MnVSb2 (P-3m1)

This crystal was derived from MnVAs2 (P-3m1; itself made from CrAs by substitution) by replacing As by Sb.

How was it computed?
PBEsol: plane-wave DFT (Quantum ESPRESSO), gave the structure
PET-OMat-S: machine-learned potential, relaxed for itself
LAK: meta-GGA DFT (VASP), at the PBEsol geometry

Computing times, on virtual CPUs of a shared server
Method | k-points | One run
PBEsol (Quantum ESPRESSO) | 13×13×7 | 2.5 min on 8 CPUs
LAK (VASP) | 13×13×7 | not given
PET-OMat-S | n/a | under 1 s on 1 CPU
One run is the wall time to compute the 4-atom cell from scratch, at fixed geometry with those k-points, plus any analysis of its bands, orbitals and charges, which differs between methods.

The density of states is a broadened average over interpolated bands, and can be 20% or more from the value at the Fermi level itself. The formation energy's elemental references include antiferromagnetic fcc Mn. The Fermi velocity is from interpolated bands, which at times puts it 10 to 20% too low. The spins were started parallel, and another order may lie lower.

Where are the atoms?
The crystal is trigonal (P-3m1). Its primitive cell in JSON:
{"lattice_angstrom": [[3.9163, 0.0, 0.0], [-1.9582, 3.3916, 0.0], [0.0, 0.0, 5.7964]], "species": ["V", "Mn", "Sb", "Sb"], "fractional": [[0.0, 0.0, 0.5], [0.0, 0.0, 0.0], [0.3333, 0.6667, 0.2419], [0.6667, 0.3333, 0.7581]]}

What does the calculation predict?
Property | Method and value
Formation energy (eV/atom) | PBEsol gives 0.006, PET-OMat-S gives −0.012
Spin moment per atom (μB) | PBEsol gives 1.06, LAK gives 1.26
Volume per atom (Å³) | PBEsol gives 19.25, PET-OMat-S gives 20.52
Bulk modulus (GPa) | PET-OMat-S gives 67
Density of states at E_F (states/eV per atom) | PBEsol gives 0.88, LAK gives 0.47
Mean Fermi velocity (10⁵ m/s) | PBEsol gives 2.2, LAK gives 4.5

It has no band gap in PBEsol, and the states at the Fermi level are mainly V d and Mn d.

What is known of its stability?
At 0 K, PET-OMat-S finds it unstable, with imaginary vibration in a supercell of 32 atoms (down to 45i cm⁻¹).